Relaxed structures: SnGe2

One point defect at a time was put into SnGe2: Ge vacancy (next to 1 Ge and 3 Sn); F interstitial. The perfect cell has 24 atoms. Its lattice was held, and the atoms relaxed.

A neutral Ge vacancy (next to 1 Ge and 3 Sn) in SnGe2 (P3m1), 24-atom cell, relaxed in PBE (GPAW):
{"group": "P3m1", "cell": {"a": 8.581, "c": 10.521}, "sites": [["Ge", "1a", 0, 0, 0.6947], ["Ge", "1b", "1/3", "2/3", 0.5913], ["Ge", "1c", "2/3", "1/3", 0.255], ["Ge", "3d", 0.0025, 0.5013, 0.9063], ["Ge", "3d", 0.1648, 0.3295, 0.2418], ["Ge", "3d", 0.3284, 0.1642, 0.6017], ["Ge", "3d", 0.5007, 0.0014, 0.6676], ["Sn", "1b", "1/3", "2/3", 0.3311], ["Sn", "1c", "2/3", "1/3", 0.9951], ["Sn", "3d", 0.152, 0.3039, 0.9831], ["Sn", "3d", 0.3285, 0.1643, 0.342]]}

A neutral F interstitial in SnGe2 (P3m1), 24-atom cell, relaxed in PBE (GPAW):
{"group": "P3m1", "cell": {"a": 8.581, "c": 10.521}, "sites": [["F", "1b", "1/3", "2/3", 0.5187], ["Ge", "1a", 0, 0, 0.5976], ["Ge", "1b", "1/3", "2/3", 0.2463], ["Ge", "1c", "2/3", "1/3", 0.6628], ["Ge", "1c", "2/3", "1/3", 0.9008], ["Ge", "3d", 0.0037, 0.5018, 0.5956], ["Ge", "3d", 0.1659, 0.3318, 0.9027], ["Ge", "3d", 0.1662, 0.3324, 0.6648], ["Ge", "3d", 0.3346, 0.1673, 0.2492], ["Sn", "1a", 0, 0, 0.3401], ["Sn", "1b", "1/3", "2/3", 0.9925], ["Sn", "3d", 0.002, 0.501, 0.3402], ["Sn", "3d", 0.3342, 0.1671, 0.9953]]}
